Relaxed structures: Hf2VC3

The amount of Sc in Hf2VC3 was varied, by putting it in place of one Hf atom (site 2 of 3) in cells of 24 and 12 atoms. In each cell the atoms and the lattice relaxed.

Hf2VC3 (P2/m), relaxed in PBE (VASP):
{"group": "P2/m", "cell": {"a": 5.506, "b": 3.194, "c": 7.787, "beta": 90.18}, "sites": [["C", "1c", 0, 0, 0.5], ["C", "1h", 0.5, 0.5, 0.5], ["C", "2m", 0.3243, 0, 0.1777], ["C", "2n", 0.1576, 0.5, 0.8273], ["Hf", "1a", 0, 0, 0], ["Hf", "1e", 0.5, 0.5, 0], ["Hf", "2m", 0.3307, 0, 0.6623], ["V", "2n", 0.1651, 0.5, 0.34]]}

Sc substituting for Hf (site 2 of 3) in Hf2VC3 (P2/m), 12.5% Sc, relaxed in r2SCAN (VASP):
{"group": "C2/m", "cell": {"a": 10.982, "b": 6.357, "c": 9.495, "beta": 125.03}, "sites": [["C", "4h", 0, 0.2481, 0.5], ["C", "4i", 0.0849, 0, 0.8273], ["C", "4i", 0.086, 0.5, 0.8247], ["C", "4i", 0.2497, 0, 0.5004], ["C", "8j", 0.1789, 0.2472, 0.1797], ["Hf", "2a", 0, 0, 0], ["Hf", "4e", 0.25, 0.25, 0], ["Hf", "8j", 0.0845, 0.2505, 0.3377], ["Sc", "2b", 0, 0.5, 0], ["V", "4i", 0.1633, 0, 0.6623], ["V", "4i", 0.1641, 0.5, 0.6636]]}

Sc substituting for Hf (site 2 of 3) in Hf2VC3 (P2/m), 12.5% Sc, relaxed in PBE (VASP):
{"group": "C2/m", "cell": {"a": 11.009, "b": 6.374, "c": 9.519, "beta": 125.03}, "sites": [["C", "4h", 0, 0.2498, 0.5], ["C", "4i", 0.085, 0, 0.8271], ["C", "4i", 0.086, 0.5, 0.8248], ["C", "4i", 0.2498, 0, 0.5004], ["C", "8j", 0.1789, 0.2483, 0.1798], ["Hf", "2a", 0, 0, 0], ["Hf", "4e", 0.25, 0.25, 0], ["Hf", "8j", 0.0844, 0.2504, 0.3374], ["Sc", "2b", 0, 0.5, 0], ["V", "4i", 0.1628, 0.5, 0.6617], ["V", "4i", 0.1642, 0, 0.6629]]}

Sc substituting for Hf (site 2 of 3) in Hf2VC3 (P2/m), 25% Sc, relaxed in r2SCAN (VASP):
12
Lattice="0 -3.1735 0 -5.494 0 0.0216 0.0306 0 -7.7864" pbc="T T T"
C -0.813 -1.587 -6.416
C -3.717 0 -6.352
V -4.572 -1.587 -5.161
Hf -1.802 0 -5.151
C -2.732 -1.587 -3.882
C 0.015 0 -3.893
V -0.891 -1.587 -2.604
Hf -3.661 0 -2.614
C -1.747 0 -1.413
C -4.65 -1.587 -1.348
Sc -2.747 -1.587 0.011
Hf 0 0 0

Sc substituting for Hf (site 2 of 3) in Hf2VC3 (P2/m), 25% Sc, relaxed in PBE (VASP):
12
Lattice="0 -3.182 0 -5.5039 0 0.0214 0.0303 0 -7.8027" pbc="T T T"
C -0.817 -1.591 -6.432
C -3.722 0 -6.366
V -4.576 -1.591 -5.164
Hf -1.805 0 -5.165
C -2.737 -1.591 -3.891
C 0.015 0 -3.901
V -0.897 -1.591 -2.617
Hf -3.669 0 -2.616
C -1.752 0 -1.415
C -4.656 -1.591 -1.349
Sc -2.752 -1.591 0.011
Hf 0 0 0
